Relaxed structures: La2PtSe

One point defect at a time was put into La2PtSe: Se vacancy; Pt-on-Se antisite. The perfect cell has 32 atoms. Its lattice was held, and the atoms relaxed.

La2PtSe (P63/mmc), relaxed in PBEsol:
{"group": "P6_3/mmc", "cell": {"a": 4.117, "c": 15.075}, "sites": [["La", "4f", "1/3", "2/3", 0.6134], ["Pt", "2a", 0, 0, 0], ["Se", "2c", "1/3", "2/3", 0.25]]}

La2PtSe (P63/mmc), relaxed in r2SCAN+SOC:
{"group": "P6_3/mmc", "cell": {"a": 4.197, "c": 15.153}, "sites": [["La", "4f", "1/3", "2/3", 0.1124], ["Pt", "2a", 0, 0, 0], ["Se", "2d", "1/3", "2/3", 0.75]]}

A neutral Se vacancy in La2PtSe (P63/mmc), 32-atom cell, relaxed in r2SCAN:
{"group": "P-6m2", "cell": {"a": 8.379, "c": 15.203}, "sites": [["La", "2g", 0, 0, 0.3621], ["La", "2i", "2/3", "1/3", 0.1365], ["La", "6n", 0.0001, 0.5001, 0.3626], ["La", "6n", 0.1688, 0.3376, 0.1396], ["Pt", "2h", "1/3", "2/3", 0.2489], ["Pt", "6n", 0.3337, 0.1669, 0.2492], ["Se", "1f", "2/3", "1/3", 0.5], ["Se", "3j", 0.0018, 0.5009, 0], ["Se", "3k", 0.1665, 0.3331, 0.5]]}

A neutral Se vacancy in La2PtSe (P63/mmc), 32-atom cell, relaxed in PBEsol:
{"group": "P-6m2", "cell": {"a": 8.234, "c": 15.075}, "sites": [["La", "2g", 0, 0, 0.3627], ["La", "2i", "2/3", "1/3", 0.1359], ["La", "6n", 0.0001, 0.5, 0.3633], ["La", "6n", 0.1686, 0.3372, 0.1388], ["Pt", "2h", "1/3", "2/3", 0.2489], ["Pt", "6n", 0.3337, 0.1669, 0.2491], ["Se", "1f", "2/3", "1/3", 0.5], ["Se", "3j", 0.0023, 0.5011, 0], ["Se", "3k", 0.1665, 0.3331, 0.5]]}

A neutral Se vacancy in La2PtSe (P63/mmc), 32-atom cell, relaxed in r2SCAN+SOC:
{"group": "P-6m2", "cell": {"a": 8.394, "c": 15.153}, "sites": [["La", "2h", "1/3", "2/3", 0.137], ["La", "2i", "2/3", "1/3", 0.3619], ["La", "6n", 0.1667, 0.3334, 0.3623], ["La", "6n", 0.3291, 0.1645, 0.1399], ["Pt", "2g", 0, 0, 0.2488], ["Pt", "6n", 0.0002, 0.5001, 0.2492], ["Se", "1d", "1/3", "2/3", 0.5], ["Se", "3j", 0.1658, 0.3316, 0], ["Se", "3k", 0.3335, 0.1668, 0.5]]}

A neutral Pt-on-Se antisite in La2PtSe (P63/mmc), 32-atom cell, relaxed in r2SCAN:
{"group": "P-6m2", "cell": {"a": 8.379, "c": 15.203}, "sites": [["La", "2h", "1/3", "2/3", 0.1379], ["La", "2i", "2/3", "1/3", 0.363], ["La", "6n", 0.1659, 0.3319, 0.3611], ["La", "6n", 0.3397, 0.1699, 0.1331], ["Pt", "1e", "2/3", "1/3", 0], ["Pt", "2g", 0, 0, 0.2465], ["Pt", "6n", 0.5004, 0.0008, 0.2497], ["Se", "1d", "1/3", "2/3", 0.5], ["Se", "3j", 0.1678, 0.3356, 0], ["Se", "3k", 0.3325, 0.1662, 0.5]]}

A neutral Pt-on-Se antisite in La2PtSe (P63/mmc), 32-atom cell, relaxed in PBEsol:
{"group": "P-6m2", "cell": {"a": 8.234, "c": 15.075}, "sites": [["La", "2h", "1/3", "2/3", 0.1375], ["La", "2i", "2/3", "1/3", 0.3636], ["La", "6n", 0.1659, 0.3318, 0.3617], ["La", "6n", 0.3398, 0.1699, 0.1323], ["Pt", "1e", "2/3", "1/3", 0], ["Pt", "2g", 0, 0, 0.2459], ["Pt", "6n", 0.5006, 0.0011, 0.2496], ["Se", "1d", "1/3", "2/3", 0.5], ["Se", "3j", 0.1681, 0.3363, 0], ["Se", "3k", 0.3323, 0.1661, 0.5]]}

A neutral Pt-on-Se antisite in La2PtSe (P63/mmc), 32-atom cell, relaxed in r2SCAN+SOC:
{"group": "P-6m2", "cell": {"a": 8.394, "c": 15.153}, "sites": [["La", "2g", 0, 0, 0.3629], ["La", "2i", "2/3", "1/3", 0.1382], ["La", "6n", 0.0013, 0.5007, 0.3607], ["La", "6n", 0.1631, 0.3263, 0.1331], ["Pt", "1a", 0, 0, 0], ["Pt", "2h", "1/3", "2/3", 0.2461], ["Pt", "6n", 0.3324, 0.1662, 0.2499], ["Se", "1f", "2/3", "1/3", 0.5], ["Se", "3j", 0.5011, 0.0022, 0], ["Se", "3k", 0.1673, 0.3345, 0.5]]}
